Computed properties of Hg4Ag (I4/m)

Hg4Ag was derived from Au4Ag (I4/m) by replacing Au by Hg.

VASP relaxed the cell in r2SCAN, with PBE PAW potentials (Ag, Hg), a 520 eV cutoff, Gaussian smearing of 0.1 eV. A copy was also relaxed with PBEsol (VASP) and SOGGA (VASP).

Computing times, on virtual CPUs of a shared Intel Xeon server
Method | k-points | One run
r2SCAN (VASP) | 10×10×10 | not given
r2SCAN (GPAW) | 10×10×10 | 4.7 min on 8 CPUs
PBEsol (VASP) | 10×10×10 | not given
SOGGA (VASP) | 10×10×10 | not given
SCAN (VASP) | 10×10×10 | not given
HSE06 (VASP) | 8×8×8 | not given
One run is the wall time to compute the 5-atom cell from scratch, at fixed geometry with those k-points, plus any analysis of its bands, orbitals and charges, which differs between methods. HSE06 (VASP) takes its exact exchange from every second k-point along each axis.

A machine-learned potential finds that this structure, once disturbed, distorts and gains at least 37 meV per atom. Relaxed with r2SCAN (GPAW) in place of r2SCAN (VASP), this cell has proportions that differ by 4%, so its geometry is uncertain. SOGGA is a GGA for solids, which keeps the gradient expansion to second order. The density of states is a broadened average over interpolated bands, and can be 20% or more from the value at the Fermi level itself.

Method | Formation energy (eV/atom) | Volume per atom (Å³) | Density of states at E_F (states/eV per atom)
r2SCAN | 0.086 | 23.12 | 0.27
PBEsol | 0.049 | 21.23 | 0.31
SOGGA | 0.028 | 20.65 | 0.31

It has no band gap in r2SCAN, and the states at the Fermi level are mainly Hg s and Hg p. It has none in HSE06 either. The machine-learned potential SevenNet-l3i5 has no result, as it relaxes the crystal to another structure.

In r2SCAN it is unstable against its elements.

The crystal is tetragonal (I4/m). Its primitive cell in fractional coordinates:
a, b, c = 5.475, 5.475, 5.475 Å; α, β, γ = 100.84°, 100.84°, 128.6°
Ag 0 0 0
Hg 0.204 0.3861 0.5901
Hg 0.796 0.6139 0.4099
Hg 0.6139 0.204 0.8179
Hg 0.3861 0.796 0.1821